Relaxed structures: CaCo2BP

Films of CaCo2BP with (100) faces were cut to different thicknesses. Each has the bulk's composition, and bare surfaces. The in-plane lattice was held at the bulk's, and all atoms relaxed.

The (100) surface of CaCo2BP (I4mm), 3.6 Å film, relaxed in PBEsol:
10
Lattice="3.593 0 0 0 10.0395 0 0 0 14.7967" pbc="T T F"
Ca 1.797 5.101 6.137
Co 0 2.003 6.744
Co 0 7.786 6.74
P 1.797 8.961 6.825
B 1.797 1.115 7.003
B 0 6.135 7.794
P 0 3.941 7.972
Co 1.797 2.766 8.057
Co 1.797 7.023 8.053
Ca 0 0.081 8.66

The (100) surface of CaCo2BP (I4mm), 5.4 Å film, relaxed in PBEsol:
15
Lattice="3.593 0 0 0 10.0395 0 0 0 16.5933" pbc="T T F"
Ca 1.797 5.014 6.174
P 1.797 8.234 6.391
B 1.797 1.883 6.635
Co 0 2.561 6.683
Co 0 7.236 6.681
Co 1.797 2.802 8.297
P 0 4.028 8.297
B 0 6.087 8.297
Co 1.797 7.122 8.297
Ca 0 10.025 8.297
Co 0 2.561 9.911
Co 0 7.236 9.912
B 1.797 1.883 9.958
P 1.797 8.234 10.202
Ca 1.797 5.014 10.42

The (100) surface of CaCo2BP (I4mm), 7.2 Å film, relaxed in PBEsol:
20
Lattice="3.593 0 0 0 10.0395 0 0 0 18.39" pbc="T T F"
Ca 1.797 5.014 6.342
P 1.797 8.005 6.349
B 1.797 2.092 6.564
Co 0 2.706 6.743
Co 0 7.112 6.845
Ca 0 10.036 7.696
Co 1.797 2.641 8.38
Co 1.797 7.216 8.457
P 0 3.912 8.55
B 0 6.218 8.591
B 1.797 1.199 9.799
P 1.797 8.932 9.84
Co 0 2.196 9.933
Co 0 7.661 10.01
Ca 1.797 5.017 10.694
Co 1.797 2.092 11.545
Co 1.797 7.726 11.647
B 0 7.111 11.826
P 0 2.985 12.041
Ca 0 10.033 12.048
